Crystal record: Ga3PBi2 (P4/mmm)

This crystal was built from In3PSb2 (P4/mmm; itself made from InSb by substitution) by replacing Sb by Bi, then replacing In by Ga.

We optimised the atoms and lattice with plane-wave r2SCAN in our DFT code, keeping the symmetry. For comparison we relaxed it with the hybrid HSE06 (our DFT code), PBEsol (our DFT code) and the machine-learned potential PET-MAD-S 1.6.

Computing times, on virtual CPUs of a shared Intel Xeon server
Method | k-points | One run
r2SCAN (our DFT code) | 11×11×3 | 84 s on 1 CPU
r2SCAN (VASP) | 11×11×3 | not given
PBEsol (our DFT code) | 11×11×3 | 32 s on 1 CPU
r2SCAN+rVV10 (VASP) | 11×11×3 | not given
MS-PBEl (VASP) | 11×11×3 | not given
HSE06 (our DFT code) | 9×9×3 | 58 s on 4 CPUs
PET-MAD-S 1.6 | n/a | under 1 s on 1 CPU
One run is the wall time to compute the 6-atom cell from scratch, at fixed geometry with those k-points, plus any analysis of its bands, orbitals and charges, which differs between methods.

A machine-learned potential finds that this structure, once disturbed, distorts and gains at least 141 meV per atom. The formation energy's elemental references include orthorhombic P. HSE06 tends to make a metal's bands too wide and its moments too large, so a GGA is often nearer to measurement. The density of states is a broadened average over interpolated bands, and can be 20% or more from the value at the Fermi level itself.

Property | r2SCAN | HSE06 | PBEsol | PET-MAD-S 1.6
Formation energy (eV/atom) | 0.267 | 0.202 | 0.120 | 0.274
Volume per atom (Å³) | 22.58 | 22.35 | 21.82 | 22.52
Bulk modulus (GPa) | n/a | n/a | 57 | n/a
Density of states at E_F (states/eV per atom) | 0.43 | 0.40 | 0.47 | n/a
Highest phonon at Γ (cm⁻¹) | n/a | 178 | n/a | 148

It has no band gap in r2SCAN. It has none in HSE06 either. The hybrid HISS in our DFT code has no result, as its relaxation didn't settle in 14 steps.

At 0 K, PBEsol finds a vibration that is very soft or unstable. In r2SCAN it is unstable against its elements.

The crystal is tetragonal (P4/mmm). Its primitive cell in POSCAR format:
Ga3PBi2
1.0
3.3871 0 0
0 3.3871 0
0 0 11.8066
P Ga Bi
1 3 2
Direct
0.5 0.5 0.5
0 0 0
0 0 0.3868
0 0 0.6132
0.5 0.5 0.1824
0.5 0.5 0.8176